Trigonal Ba2Ca7 from first principles

The starting structure is a calculated one from the Alexandria database (agm005532582).

How was it computed?
r2SCAN: meta-GGA DFT (VASP), gave the structure
PBEsol: plane-wave DFT (GPAW), relaxed for itself
PET-OMat-S: machine-learned potential, relaxed for itself
HSE06: hybrid DFT (VASP), at the r2SCAN geometry

Computing times, on virtual CPUs of a shared Intel Xeon server
Method | k-points | One run
r2SCAN (VASP) | 6×6×4 | not given
r2SCAN (GPAW) | 6×6×4 | 5.9 min on 8 CPUs
PBEsol (GPAW) | 6×6×4 | 3 min on 4 CPUs
rSCAN (VASP) | 6×6×4 | not given
HSE06 (VASP) | 6×6×4 | not given
PET-OMat-S | n/a | under 1 s on 1 CPU
One run is the wall time to compute the 9-atom cell from scratch, at fixed geometry with those k-points, plus any analysis of its bands, orbitals and charges, which differs between methods. HSE06 (VASP) takes its exact exchange from every second k-point along each axis.

HSE06 tends to make a metal's bands too wide and its moments too large, so a GGA is often nearer to measurement. The density of states is a broadened average over interpolated bands, and can be 20% or more from the value at the Fermi level itself.

What does the calculation predict?
Formation energy (eV/atom): r2SCAN gives 0.037, PBEsol gives 0.027, PET-OMat-S gives 0.036
Bulk modulus (GPa): PET-OMat-S gives 14
Density of states within 0.4 eV of E_F (states/eV per atom): r2SCAN gives 1.21, PBEsol gives 1.34, HSE06 gives 0.96

What is known of its stability?
At 0 K, PBEsol finds no imaginary vibration at the zone centre. In r2SCAN it is unstable against its elements.

Where are the atoms?
The crystal is trigonal (P-31m). Its primitive cell in extended XYZ format, in Å:
9
Lattice="7.0358 0 0 -3.5179 6.0931 0 0 0 9.9702" pbc="T T T"
Ca 0 0 0
Ca 2.297 0 3.403
Ca 4.739 0 6.567
Ca -1.148 1.989 3.403
Ca -2.369 4.104 6.567
Ca 2.369 4.104 3.403
Ca 1.148 1.989 6.567
Ba 0 4.062 0
Ba 3.518 2.031 0